Crystal record: Na2ScCrO4 (P2/m)

The starting structure is a calculated one from the Alexandria database (agm004812091).

Method
r2SCAN: meta-GGA DFT (VASP), gave the structure
HSE06: hybrid DFT (VASP), relaxed for itself
PBEsol: plane-wave DFT (VASP), relaxed for itself

Computing times, on virtual CPUs of a shared Intel Xeon server
Method | k-points | One run
r2SCAN (VASP) | 8×13×8 | not given
r2SCAN (GPAW) | 8×13×8 | 13 min on 8 CPUs
PBEsol (VASP) | 8×13×8 | not given
r2SCAN+rVV10 (VASP) | 8×13×8 | not given
SCAN+rVV10 (VASP) | 8×13×8 | not given
HSE12s (VASP) | 3×5×3 | not given
HSE06 (VASP) | 3×5×3 | not given
RPA@r2SCAN (VASP) | n/a | not given
PBEsol+DMFT (w2dynamics) | 12×8×6 | not given
One run is the wall time to compute the 8-atom cell from scratch, at fixed geometry with those k-points, plus any analysis of its bands, orbitals and charges, which differs between methods. Semilocal runs correct the energies, forces and stresses of HSE12s (VASP) and HSE06 (VASP) for a coarse k-mesh, and a single run's time leaves them out. The RPA's time for a cell covers about twenty starts of its program, on the primitive cell and several k-meshes, which count as one run. DMFT's k-points and times are for primitive cells, which can have fewer atoms, and one run covers its bands and all the iterations of its loop.

The HSE06 k-mesh is coarse, which can put its gap about 0.1 eV off. Bulk Na2ScCrO4 was computed with parallel spins. At its relaxed geometry under PBEsol, the lower of two antiparallel starts ends within 15 meV per magnetic atom, so the true order is left open.

Structure
data_Na2ScCrO4
_symmetry_space_group_name_H-M 'P2/m'
_symmetry_Int_Tables_number 10
_cell_length_a 5.289
_cell_length_b 3.081
_cell_length_c 5.64
_cell_angle_alpha 90
_cell_angle_beta 108.45
_cell_angle_gamma 90
loop_
_atom_site_label
_atom_site_fract_x
_atom_site_fract_y
_atom_site_fract_z
O1 0.2443 0 0.7057
O2 0.2769 0.5 0.2989
Na1 0 0 0
Na2 0.5 0.5 0
Sc1 0 0.5 0.5
Cr1 0.5 0 0.5

Properties
Property | Method and value
Band gap (eV) | r2SCAN gives 2.37, HSE06 gives 4.28, PBEsol gives 1.28
Formation energy (eV/atom) | r2SCAN gives −2.708, HSE06 gives −2.586, PBEsol gives −2.425
Spin moment per atom (μB) | r2SCAN gives 0.38, HSE06 gives 0.38, PBEsol gives 0.38
Volume per atom (Å³) | r2SCAN gives 10.90, HSE06 gives 10.97, PBEsol gives 10.83
Harmonic-mean electron mass (m_e) | r2SCAN gives 1.029
Harmonic-mean hole mass (m_e) | r2SCAN gives 2.51, PBEsol gives 2.51

In r2SCAN the valence edge is mainly Cr d and O p; the conduction edge is mainly Cr d. Dynamical mean-field theory (PBEsol+DMFT in w2dynamics; U = 5.7 eV and J = 0.7 eV on Cr d; a static U of 8 eV on O p) describes the paramagnet at 600 K. Such results depend on U and J, and a gap is typically 0.6 eV off. The paramagnet is an insulator, whose states are 78% Cr d just below the gap and 77% just above. It has a gap of about 2.6 eV and unscreened d moments of up to 2.9 μB.

Stability
At 0 K, the machine-learned potential MACE-MPA-0 finds no imaginary vibration in a supercell of 32 atoms. The RPA's numerical error is about 5 meV per atom in a crystal with a clear gap and 15 in one without (40 in a magnetic metal), or at times three times that, so it doesn't resolve smaller differences. Its formation energies count from magnetic elements whose own energies can be 0.1 to 0.2 eV per atom off. In RPA@r2SCAN (VASP), at the r2SCAN geometry, this crystal's formation energy from the elements is −2.660 eV/atom.